Relaxed structures: LaScAl2O6

Biaxial strain was applied to LaScAl2O6 in the (010) plane. Positive strain is tensile. Indices refer to the conventional cell of the ordered crystal (Imm2). The atoms and the rest of the lattice relaxed, so that the only stress is the imposed one.

LaScAl2O6 (Imm2), +1.5% biaxial strain in the (010) plane, relaxed in PBEsol (VASP):
{"group": "Imm2", "cell": {"a": 5.371, "b": 7.313, "c": 5.294}, "sites": [["Al", "4d", 0, 0.2488, 0.5005], ["La", "2a", 0, 0, 0.9974], ["O", "2a", 0, 0, 0.4287], ["O", "2b", 0, 0.5, 0.6226], ["O", "8e", 0.2306, 0.3028, 0.229], ["Sc", "2b", 0, 0.5, 0.0344]]}

LaScAl2O6 (Imm2), +3% biaxial strain in the (010) plane, relaxed in PBEsol (VASP):
{"group": "Imm2", "cell": {"a": 5.45, "b": 7.238, "c": 5.372}, "sites": [["Al", "4d", 0, 0.2492, 0.5008], ["La", "2a", 0, 0, 0.9991], ["O", "2a", 0, 0, 0.4262], ["O", "2b", 0, 0.5, 0.6224], ["O", "8e", 0.23, 0.3032, 0.2284], ["Sc", "2b", 0, 0.5, 0.0373]]}

LaScAl2O6 (Imm2), +4.5% biaxial strain in the (010) plane, relaxed in PBEsol (VASP):
{"group": "Imm2", "cell": {"a": 5.529, "b": 7.17, "c": 5.451}, "sites": [["Al", "4d", 0, 0.2494, 0.5011], ["La", "2a", 0, 0, 0.001], ["O", "2a", 0, 0, 0.424], ["O", "2b", 0, 0.5, 0.6213], ["O", "8e", 0.2292, 0.3035, 0.2276], ["Sc", "2b", 0, 0.5, 0.0413]]}

LaScAl2O6 (Imm2), +4.5% biaxial strain in the (010) plane, other dimensions held, relaxed in PBEsol (VASP):
{"group": "Imm2", "cell": {"a": 5.529, "b": 7.399, "c": 5.451}, "sites": [["Al", "4d", 0, 0.2481, 0.5006], ["La", "2a", 0, 0, 0.9985], ["O", "2a", 0, 0, 0.4227], ["O", "2b", 0, 0.5, 0.6227], ["O", "8e", 0.23, 0.3053, 0.2279], ["Sc", "2b", 0, 0.5, 0.0432]]}
